Relaxed structures: Y4ZnAl3

Films of Y4ZnAl3 with (110) faces were cut to different thicknesses. Each has the bulk's composition, and bare surfaces. The in-plane lattice was held at the bulk's, and all atoms relaxed.

The (110) surface of Y4ZnAl3 (P4/mmm), 5.0 Å film, relaxed in r2SCAN:
16
Lattice="14.741 0 0 0 5.0191 0 0 0 15.4879" pbc="T T F"
Y 5.6 2.51 6.112
Y 9.141 2.51 6.112
Y 1.879 2.51 6.398
Y 12.862 2.51 6.398
Zn 0 0 6.828
Al 3.881 0 6.8
Al 7.371 0 6.809
Al 10.86 0 6.8
Zn 0 2.51 8.66
Al 3.881 2.51 8.688
Al 7.371 2.51 8.679
Al 10.86 2.51 8.688
Y 1.879 0 9.089
Y 12.862 0 9.089
Y 5.6 0 9.376
Y 9.141 0 9.376

The (110) surface of Y4ZnAl3 (P4/mmm), 5.0 Å film, relaxed in PBEsol:
16
Lattice="14.5123 0 0 0 4.9756 0 0 0 15.4879" pbc="T T F"
Y 5.528 2.488 6.108
Y 8.985 2.488 6.108
Y 1.86 2.488 6.422
Y 12.652 2.488 6.422
Zn 0 0 6.843
Al 3.854 0 6.809
Al 7.256 0 6.815
Al 10.658 0 6.809
Zn 0 2.488 8.645
Al 3.854 2.488 8.679
Al 7.256 2.488 8.673
Al 10.658 2.488 8.679
Y 1.86 0 9.066
Y 12.652 0 9.066
Y 5.528 0 9.38
Y 8.985 0 9.38

The (110) surface of Y4ZnAl3 (P4/mmm), 5.0 Å film, relaxed in r2SCAN+SOC:
16
Lattice="14.7425 0 0 0 5.0186 0 0 0 15.4879" pbc="T T F"
Y 5.601 2.509 6.112
Y 9.142 2.509 6.112
Y 1.879 2.509 6.399
Y 12.863 2.509 6.399
Zn 0 0 6.828
Al 3.882 0 6.8
Al 7.371 0 6.809
Al 10.861 0 6.8
Zn 0 2.509 8.66
Al 3.882 2.509 8.688
Al 7.371 2.509 8.679
Al 10.861 2.509 8.688
Y 1.879 0 9.089
Y 12.863 0 9.089
Y 5.601 0 9.376
Y 9.142 0 9.376

The (110) surface of Y4ZnAl3 (P4/mmm), 7.5 Å film, relaxed in r2SCAN:
24
Lattice="14.741 0 0 0 5.0191 0 0 0 17.9759" pbc="T T F"
Al 7.371 0 6.429
Y 5.538 2.51 6.376
Y 9.203 2.51 6.376
Al 3.668 0 6.522
Al 11.073 0 6.522
Y 1.802 2.51 6.486
Y 12.939 2.51 6.486
Zn 0 0 6.559
Y 1.755 0 8.988
Y 5.533 0 8.988
Y 9.208 0 8.988
Y 12.986 0 8.988
Zn 0 2.51 8.988
Al 3.669 2.51 8.988
Al 7.371 2.51 8.988
Al 11.072 2.51 8.988
Zn 0 0 11.416
Al 3.668 0 11.454
Al 7.371 0 11.547
Al 11.073 0 11.454
Y 1.802 2.51 11.489
Y 12.939 2.51 11.489
Y 5.538 2.51 11.6
Y 9.203 2.51 11.6

The (110) surface of Y4ZnAl3 (P4/mmm), 7.5 Å film, relaxed in PBEsol:
24
Lattice="14.5123 0 0 0 4.9756 0 0 0 17.9759" pbc="T T F"
Y 5.46 2.488 6.408
Y 9.052 2.488 6.408
Al 3.63 0 6.545
Al 7.256 0 6.451
Al 10.883 0 6.545
Y 1.783 2.488 6.539
Y 12.729 2.488 6.539
Zn 0 0 6.603
Y 1.74 0 8.988
Y 5.458 0 8.988
Y 9.054 0 8.988
Y 12.773 0 8.988
Zn 0 2.488 8.988
Al 3.635 2.488 8.988
Al 7.256 2.488 8.988
Al 10.878 2.488 8.988
Zn 0 0 11.373
Al 3.63 0 11.431
Al 10.883 0 11.431
Y 1.783 2.488 11.437
Y 12.729 2.488 11.437
Al 7.256 0 11.525
Y 5.46 2.488 11.568
Y 9.052 2.488 11.568

The (110) surface of Y4ZnAl3 (P4/mmm), 7.5 Å film, relaxed in r2SCAN+SOC:
24
Lattice="14.7425 0 0 0 5.0186 0 0 0 17.9759" pbc="T T F"
Al 7.371 0 6.428
Y 5.539 2.509 6.374
Y 9.203 2.509 6.374
Al 3.67 0 6.522
Al 11.073 0 6.522
Y 1.803 2.509 6.488
Y 12.939 2.509 6.488
Zn 0 0 6.56
Y 1.756 0 8.988
Y 5.535 0 8.988
Y 9.208 0 8.988
Y 12.987 0 8.988
Zn 0 2.509 8.988
Al 3.672 2.509 8.988
Al 7.371 2.509 8.988
Al 11.071 2.509 8.988
Zn 0 0 11.416
Al 3.67 0 11.454
Al 7.371 0 11.548
Al 11.073 0 11.454
Y 1.803 2.509 11.488
Y 12.939 2.509 11.488
Y 5.539 2.509 11.602
Y 9.203 2.509 11.602

The (110) surface of Y4ZnAl3 (P4/mmm), 10.0 Å film, relaxed in r2SCAN:
32
Lattice="14.741 0 0 0 5.0191 0 0 0 20.4638" pbc="T T F"
Y 5.526 2.51 6.253
Y 9.215 2.51 6.253
Y 1.793 2.51 6.353
Y 12.948 2.51 6.353
Zn 0 0 6.643
Al 3.695 0 6.636
Al 7.371 0 6.617
Al 11.046 0 6.636
Al 7.371 2.51 8.718
Zn 0 2.51 8.768
Al 3.652 2.51 8.759
Al 11.089 2.51 8.759
Y 1.771 0 9.11
Y 5.526 0 9.132
Y 9.215 0 9.132
Y 12.97 0 9.11
Y 5.526 2.51 11.331
Y 9.215 2.51 11.331
Y 1.771 2.51 11.354
Y 12.97 2.51 11.354
Zn 0 0 11.696
Al 3.652 0 11.705
Al 7.371 0 11.746
Al 11.089 0 11.705
Zn 0 2.51 13.821
Al 3.695 2.51 13.828
Al 7.371 2.51 13.846
Al 11.046 2.51 13.828
Y 1.793 0 14.111
Y 12.948 0 14.111
Y 5.526 0 14.211
Y 9.215 0 14.211

The (110) surface of Y4ZnAl3 (P4/mmm), 10.0 Å film, relaxed in PBEsol:
32
Lattice="14.5123 0 0 0 4.9756 0 0 0 20.4638" pbc="T T F"
Y 5.442 2.488 6.283
Y 9.071 2.488 6.283
Y 1.768 2.488 6.407
Y 12.744 2.488 6.407
Al 7.256 0 6.643
Zn 0 0 6.694
Al 3.647 0 6.661
Al 10.866 0 6.661
Al 7.256 2.488 8.73
Zn 0 2.488 8.799
Al 3.606 2.488 8.779
Al 10.906 2.488 8.779
Y 1.746 0 9.122
Y 5.444 0 9.142
Y 9.069 0 9.142
Y 12.766 0 9.122
Y 1.746 2.488 11.341
Y 5.444 2.488 11.322
Y 9.069 2.488 11.322
Y 12.766 2.488 11.341
Zn 0 0 11.665
Al 3.606 0 11.685
Al 7.256 0 11.734
Al 10.906 0 11.685
Zn 0 2.488 13.77
Al 3.647 2.488 13.802
Al 7.256 2.488 13.821
Al 10.866 2.488 13.802
Y 1.768 0 14.057
Y 12.744 0 14.057
Y 5.442 0 14.181
Y 9.071 0 14.181

The (110) surface of Y4ZnAl3 (P4/mmm), 10.0 Å film, relaxed in r2SCAN+SOC:
32
Lattice="14.7425 0 0 0 5.0186 0 0 0 20.4638" pbc="T T F"
Y 5.527 2.509 6.253
Y 9.215 2.509 6.253
Y 1.793 2.509 6.353
Y 12.949 2.509 6.353
Zn 0 0 6.643
Al 3.696 0 6.637
Al 7.371 0 6.618
Al 11.047 0 6.637
Al 7.371 2.509 8.718
Zn 0 2.509 8.769
Al 3.653 2.509 8.759
Al 11.09 2.509 8.759
Y 1.771 0 9.109
Y 5.526 0 9.132
Y 9.216 0 9.132
Y 12.971 0 9.109
Y 5.526 2.509 11.331
Y 9.216 2.509 11.331
Y 1.771 2.509 11.355
Y 12.971 2.509 11.355
Zn 0 0 11.695
Al 3.653 0 11.705
Al 7.371 0 11.746
Al 11.09 0 11.705
Zn 0 2.509 13.821
Al 3.696 2.509 13.827
Al 7.371 2.509 13.846
Al 11.047 2.509 13.827
Y 1.793 0 14.111
Y 12.949 0 14.111
Y 5.527 0 14.211
Y 9.215 0 14.211

The (110) surface of Y4ZnAl3 (P4/mmm), 12.4 Å film, relaxed in r2SCAN:
40
Lattice="14.741 0 0 0 5.0191 0 0 0 22.9518" pbc="T T F"
Y 5.537 2.51 6.276
Y 9.204 2.51 6.276
Y 1.82 2.51 6.407
Y 12.921 2.51 6.407
Al 3.703 0 6.532
Al 7.371 0 6.518
Al 11.038 0 6.532
Zn 0 0 6.591
Al 7.371 2.51 8.843
Zn 0 2.51 8.885
Al 3.66 2.51 8.874
Al 11.081 2.51 8.874
Y 1.781 0 9.019
Y 5.522 0 9.035
Y 9.219 0 9.035
Y 12.96 0 9.019
Zn 0 0 11.476
Al 3.632 0 11.476
Al 7.371 0 11.476
Al 11.109 0 11.476
Y 1.801 2.51 11.476
Y 5.517 2.51 11.476
Y 9.224 2.51 11.476
Y 12.94 2.51 11.476
Y 1.781 0 13.933
Y 5.522 0 13.917
Y 9.219 0 13.917
Y 12.96 0 13.933
Zn 0 2.51 14.067
Al 3.66 2.51 14.077
Al 7.371 2.51 14.109
Al 11.081 2.51 14.077
Zn 0 0 16.36
Al 3.703 0 16.419
Al 7.371 0 16.434
Al 11.038 0 16.419
Y 1.82 2.51 16.544
Y 12.921 2.51 16.544
Y 5.537 2.51 16.676
Y 9.204 2.51 16.676

The (110) surface of Y4ZnAl3 (P4/mmm), 12.4 Å film, relaxed in PBEsol:
40
Lattice="14.5123 0 0 0 4.9756 0 0 0 22.9518" pbc="T T F"
Y 5.453 2.488 6.326
Y 9.059 2.488 6.326
Y 1.789 2.488 6.475
Y 12.723 2.488 6.475
Zn 0 0 6.645
Al 3.649 0 6.572
Al 7.256 0 6.551
Al 10.864 0 6.572
Zn 0 2.488 8.93
Al 3.611 2.488 8.905
Al 7.256 2.488 8.869
Al 10.901 2.488 8.905
Y 1.753 0 9.045
Y 12.759 0 9.045
Y 5.44 0 9.052
Y 9.072 0 9.052
Zn 0 0 11.476
Al 3.584 0 11.476
Al 7.256 0 11.476
Al 10.929 0 11.476
Y 1.77 2.488 11.476
Y 5.434 2.488 11.476
Y 9.079 2.488 11.476
Y 12.742 2.488 11.476
Y 1.753 0 13.907
Y 5.44 0 13.9
Y 9.072 0 13.9
Y 12.759 0 13.907
Zn 0 2.488 14.021
Al 3.611 2.488 14.047
Al 10.901 2.488 14.047
Al 7.256 2.488 14.082
Zn 0 0 16.306
Al 3.649 0 16.379
Al 7.256 0 16.401
Al 10.864 0 16.379
Y 1.789 2.488 16.476
Y 12.723 2.488 16.476
Y 5.453 2.488 16.626
Y 9.059 2.488 16.626

The (110) surface of Y4ZnAl3 (P4/mmm), 12.4 Å film, relaxed in r2SCAN+SOC:
40
Lattice="14.7425 0 0 0 5.0186 0 0 0 22.9518" pbc="T T F"
Y 5.538 2.509 6.277
Y 9.205 2.509 6.277
Y 1.819 2.509 6.408
Y 12.923 2.509 6.408
Al 3.703 0 6.533
Al 7.371 0 6.518
Al 11.039 0 6.533
Zn 0 0 6.592
Al 7.371 2.509 8.843
Zn 0 2.509 8.885
Al 3.66 2.509 8.875
Al 11.082 2.509 8.875
Y 1.781 0 9.019
Y 5.523 0 9.035
Y 9.22 0 9.035
Y 12.962 0 9.019
Zn 0 0 11.476
Al 3.632 0 11.476
Al 7.371 0 11.476
Al 11.11 0 11.476
Y 1.801 2.509 11.476
Y 5.517 2.509 11.476
Y 9.225 2.509 11.476
Y 12.941 2.509 11.476
Y 1.781 0 13.933
Y 5.523 0 13.917
Y 9.22 0 13.917
Y 12.962 0 13.933
Zn 0 2.509 14.066
Al 3.66 2.509 14.077
Al 7.371 2.509 14.108
Al 11.082 2.509 14.077
Zn 0 0 16.36
Al 3.703 0 16.419
Al 7.371 0 16.433
Al 11.039 0 16.419
Y 1.819 2.509 16.544
Y 12.923 2.509 16.544
Y 5.538 2.509 16.675
Y 9.205 2.509 16.675
